Relaxed structures: Hf4GePN2

One point defect at a time was put into Hf4GePN2: P vacancy; O interstitial; He interstitial. The perfect cell has 32 atoms. Its lattice was held, and the atoms relaxed.

Hf4GePN2 (P-6m2), relaxed in r2SCAN:
{"group": "P-6m2", "cell": {"a": 3.319, "c": 12.496}, "sites": [["Ge", "1a", 0, 0, 0], ["Hf", "2g", 0, 0, 0.359], ["Hf", "2h", "1/3", "2/3", 0.162], ["N", "2i", "2/3", "1/3", 0.2587], ["P", "1d", "1/3", "2/3", 0.5]]}

Hf4GePN2 (P-6m2), relaxed in PBEsol:
{"group": "P-6m2", "cell": {"a": 3.281, "c": 12.531}, "sites": [["Ge", "1a", 0, 0, 0], ["Hf", "2g", 0, 0, 0.3589], ["Hf", "2h", "1/3", "2/3", 0.163], ["N", "2i", "2/3", "1/3", 0.259], ["P", "1d", "1/3", "2/3", 0.5]]}

A neutral P vacancy in Hf4GePN2 (P-6m2), 32-atom cell, relaxed in r2SCAN:
{"group": "P-6m2", "cell": {"a": 6.638, "c": 12.496}, "sites": [["Ge", "1c", "1/3", "2/3", 0], ["Ge", "3j", 0.3291, 0.1645, 0], ["Hf", "2g", 0, 0, 0.1656], ["Hf", "2h", "1/3", "2/3", 0.3583], ["Hf", "6n", 0.3355, 0.1677, 0.3593], ["Hf", "6n", 0.5002, 0.0003, 0.1618], ["N", "2i", "2/3", "1/3", 0.2615], ["N", "6n", 0.1678, 0.3355, 0.2607], ["P", "3k", 0.0002, 0.5001, 0.5]]}

A neutral P vacancy in Hf4GePN2 (P-6m2), 32-atom cell, relaxed in PBEsol:
{"group": "P-6m2", "cell": {"a": 6.562, "c": 12.531}, "sites": [["Ge", "1c", "1/3", "2/3", 0], ["Ge", "3j", 0.3301, 0.1651, 0], ["Hf", "2g", 0, 0, 0.1661], ["Hf", "2h", "1/3", "2/3", 0.3584], ["Hf", "6n", 0.335, 0.1675, 0.3596], ["Hf", "6n", 0.5001, 0.0002, 0.1632], ["N", "2i", "2/3", "1/3", 0.2625], ["N", "6n", 0.1672, 0.3345, 0.2609], ["P", "3k", 0.0001, 0.5, 0.5]]}

A neutral O interstitial in Hf4GePN2 (P-6m2), 32-atom cell, relaxed in r2SCAN:
{"group": "P3m1", "cell": {"a": 6.638, "c": 12.496}, "sites": [["Ge", "1c", "2/3", "1/3", 0.0002], ["Ge", "3d", 0.1936, 0.3873, 0.9947], ["Hf", "1b", "1/3", "2/3", 0.173], ["Hf", "1b", "1/3", "2/3", 0.8201], ["Hf", "1c", "2/3", "1/3", 0.3611], ["Hf", "1c", "2/3", "1/3", 0.6394], ["Hf", "3d", 0.1647, 0.3295, 0.6399], ["Hf", "3d", 0.168, 0.3361, 0.3607], ["Hf", "3d", 0.3235, 0.1617, 0.1605], ["Hf", "3d", 0.3328, 0.1664, 0.8382], ["N", "1a", 0, 0, 0.2809], ["N", "1a", 0, 0, 0.7418], ["N", "3d", 0.5043, 0.0085, 0.738], ["N", "3d", 0.5067, 0.0135, 0.2595], ["O", "1a", 0, 0, 0.0878], ["P", "1b", "1/3", "2/3", 0.5021], ["P", "3d", 0.3325, 0.1663, 0.5004]]}

A neutral O interstitial in Hf4GePN2 (P-6m2), 32-atom cell, relaxed in PBEsol:
{"group": "P3m1", "cell": {"a": 6.562, "c": 12.531}, "sites": [["Ge", "1c", "2/3", "1/3", 0.9999], ["Ge", "3d", 0.1906, 0.3812, 0.9955], ["Hf", "1b", "1/3", "2/3", 0.1725], ["Hf", "1b", "1/3", "2/3", 0.8212], ["Hf", "1c", "2/3", "1/3", 0.3613], ["Hf", "1c", "2/3", "1/3", 0.6396], ["Hf", "3d", 0.1651, 0.3302, 0.64], ["Hf", "3d", 0.1678, 0.3357, 0.3608], ["Hf", "3d", 0.3252, 0.1626, 0.1628], ["Hf", "3d", 0.3331, 0.1666, 0.8369], ["N", "1a", 0, 0, 0.2768], ["N", "1a", 0, 0, 0.7415], ["N", "3d", 0.5035, 0.007, 0.7381], ["N", "3d", 0.5052, 0.0104, 0.2598], ["O", "1a", 0, 0, 0.0848], ["P", "1b", "1/3", "2/3", 0.5018], ["P", "3d", 0.3323, 0.1661, 0.5004]]}

A neutral He interstitial in Hf4GePN2 (P-6m2), 32-atom cell, relaxed in r2SCAN:
{"group": "P3m1", "cell": {"a": 6.638, "c": 12.496}, "sites": [["Ge", "1c", "2/3", "1/3", 0.9992], ["Ge", "3d", 0.1888, 0.3777, 0.9968], ["He", "1a", 0, 0, 0.074], ["Hf", "1b", "1/3", "2/3", 0.1716], ["Hf", "1b", "1/3", "2/3", 0.8253], ["Hf", "1c", "2/3", "1/3", 0.3628], ["Hf", "1c", "2/3", "1/3", 0.6408], ["Hf", "3d", 0.1662, 0.3324, 0.641], ["Hf", "3d", 0.1671, 0.3343, 0.3593], ["Hf", "3d", 0.3304, 0.1652, 0.84], ["Hf", "3d", 0.3451, 0.1726, 0.1633], ["N", "1a", 0, 0, 0.2586], ["N", "1a", 0, 0, 0.7413], ["N", "3d", 0.5032, 0.0064, 0.2617], ["N", "3d", 0.5046, 0.0092, 0.7401], ["P", "1b", "1/3", "2/3", 0.5006], ["P", "3d", 0.3308, 0.1654, 0.5006]]}

A neutral He interstitial in Hf4GePN2 (P-6m2), 32-atom cell, relaxed in PBEsol:
{"group": "P3m1", "cell": {"a": 6.562, "c": 12.531}, "sites": [["Ge", "1c", "2/3", "1/3", 0.9994], ["Ge", "3d", 0.1881, 0.3762, 0.997], ["He", "1a", 0, 0, 0.0724], ["Hf", "1b", "1/3", "2/3", 0.1716], ["Hf", "1b", "1/3", "2/3", 0.8256], ["Hf", "1c", "2/3", "1/3", 0.3624], ["Hf", "1c", "2/3", "1/3", 0.641], ["Hf", "3d", 0.1661, 0.3322, 0.6411], ["Hf", "3d", 0.1669, 0.3338, 0.3594], ["Hf", "3d", 0.331, 0.1655, 0.8391], ["Hf", "3d", 0.3444, 0.1722, 0.1642], ["N", "1a", 0, 0, 0.2578], ["N", "1a", 0, 0, 0.7414], ["N", "3d", 0.5025, 0.0051, 0.2618], ["N", "3d", 0.5039, 0.0077, 0.7402], ["P", "1b", "1/3", "2/3", 0.5006], ["P", "3d", 0.331, 0.1655, 0.5006]]}
